Crystal record: SrPbSO6 (P312)

SrPbSO6 was derived from SrGeTeO6 (P312) by replacing Te by S, then replacing Ge by Pb.

Method
Our DFT code relaxed the cell in r2SCAN, with our DFT code's soft PAW datasets, plane waves to 500 eV, Gaussian smearing of 0.02 eV. That geometry also served for the hybrid HSE06 (our DFT code). A copy was also relaxed with PBEsol (our DFT code).

Computing times, on virtual CPUs of a shared Intel Xeon server
Method | k-points | One run
r2SCAN (our DFT code) | 7×7×5 | 42 s on 1 CPU
PBEsol (our DFT code) | 7×7×5 | 55 s on 1 CPU
r2SCAN+rVV10 (our DFT code) | 7×7×5 | 31 s on 1 CPU
DSH (our DFT code) | 4×4×3 | 66 s on 1 CPU
HSE06 (our DFT code) | 4×4×3 | 58 s on 1 CPU
RPA@r2SCAN (VASP) | n/a | not given
HSE06+BSE (VASP) | 7×7×6 | not given
One run is the wall time to compute the 9-atom cell from scratch, at fixed geometry with those k-points, plus any analysis of its bands, orbitals and charges, which differs between methods. One run of DSH (our DFT code) leaves out the run for its permittivity. Semilocal runs correct the energies, forces and stresses of HSE06 (our DFT code) for a coarse k-mesh, and a single run's time leaves them out. The time of a method with +BSE in its name includes its semilocal bands and screening, but not the run whose gap it borrows. The RPA's time for a cell covers about twenty starts of its program, on the primitive cell and several k-meshes, which count as one run.

Spin-orbit coupling is left out of the properties listed below, though the crystal holds Pb. The formation energy's elemental references include the S8 molecule. The HSE06 k-mesh is coarse, which can put its gap about 0.05 eV off.

Structure
The crystal is trigonal (P312). Its primitive cell in fractional coordinates:
a, b, c = 5.18, 5.18, 5.207 Å; α, β, γ = 90°, 90°, 120°
O 0.9327 0.3407 0.6927
O 0.6593 0.592 0.6927
O 0.408 0.0673 0.6927
O 0.6593 0.0673 0.3073
O 0.408 0.3407 0.3073
O 0.9327 0.592 0.3073
Pb 0.3333 0.6667 0.5
Sr 0 0 0
S 0.6667 0.3333 0.5

Sr has 6 O at 2.53 Å; Pb has 6 O at 2.16 Å; S has 6 O at 1.69 Å.

Stability
At 0 K, r2SCAN finds no imaginary vibration at the zone centre. The RPA's numerical error is about 5 meV per atom in a crystal with a clear gap and 15 in one without, or at times three times that, so it doesn't resolve smaller differences. In RPA@r2SCAN (VASP), at the r2SCAN geometry, this crystal's formation energy from the elements is −1.419 eV/atom.

Properties
Property | r2SCAN | HSE06 | PBEsol
Band gap (eV) | 1.99 | 3.06 | 1.52
Formation energy (eV/atom) | −1.437 | n/a | −1.419
Volume per atom (Å³) | 13.45 | n/a | 13.37
Mean static permittivity | 14.6 | n/a | 15.2
Bulk modulus (GPa) | n/a | n/a | 98
Harmonic-mean electron mass (m_e) | 0.453 | 0.462 | 0.427

In r2SCAN the gap is indirect; the valence edge is mainly O p; the conduction edge is mainly O p and Pb s. The hybrid DSH in our DFT code disagrees on the band gap, giving 4.46 eV. Excitons were added by the Bethe-Salpeter equation (HSE06+BSE, in VASP), on r2SCAN bands moved rigidly to the gap of HSE06. In tests, such excitons' binding energies lay 10 to 90% above those of published calculations. The ions are held still. In a polar crystal their screening weakens the real binding, at times severalfold if it is well under 1 eV. In HSE06+BSE, the lowest direct exciton's binding energy is 0.58 eV. The binding energy counts from the smallest direct gap, and that exciton is dark or weak.